Relaxed structures: Li2MnCoP2

Biaxial strain was applied to Li2MnCoP2 in the (001) plane. Positive strain is tensile. The atoms and the rest of the lattice relaxed, so that the only stress is the imposed one.

Li2MnCoP2 (P-4m2), -1% biaxial strain in the (001) plane, relaxed in PBE:
{"group": "P-4m2", "cell": {"a": 3.668, "c": 5.928}, "sites": [["Co", "1b", 0.5, 0.5, 0], ["Li", "2g", 0, 0.5, 0.3476], ["Mn", "1a", 0, 0, 0], ["P", "2g", 0, 0.5, 0.7887]]}

Li2MnCoP2 (P-4m2), -0.5% biaxial strain in the (001) plane, relaxed in PBE:
{"group": "P-4m2", "cell": {"a": 3.686, "c": 5.907}, "sites": [["Co", "1b", 0.5, 0.5, 0], ["Li", "2g", 0, 0.5, 0.3472], ["Mn", "1a", 0, 0, 0], ["P", "2g", 0, 0.5, 0.7898]]}

Li2MnCoP2 (P-4m2), +0.5% biaxial strain in the (001) plane, relaxed in PBE:
{"group": "P-4m2", "cell": {"a": 3.723, "c": 5.864}, "sites": [["Co", "1b", 0.5, 0.5, 0], ["Li", "2g", 0, 0.5, 0.3465], ["Mn", "1a", 0, 0, 0], ["P", "2g", 0, 0.5, 0.7919]]}

Li2MnCoP2 (P-4m2), +1% biaxial strain in the (001) plane, relaxed in PBE:
{"group": "P-4m2", "cell": {"a": 3.742, "c": 5.842}, "sites": [["Co", "1b", 0.5, 0.5, 0], ["Li", "2g", 0, 0.5, 0.3462], ["Mn", "1a", 0, 0, 0], ["P", "2g", 0, 0.5, 0.793]]}

Li2MnCoP2 (P-4m2), +1% biaxial strain in the (001) plane, other dimensions held, relaxed in PBE:
{"group": "P-4m2", "cell": {"a": 3.742, "c": 5.886}, "sites": [["Co", "1b", 0.5, 0.5, 0], ["Li", "2g", 0, 0.5, 0.3461], ["Mn", "1a", 0, 0, 0], ["P", "2g", 0, 0.5, 0.794]]}
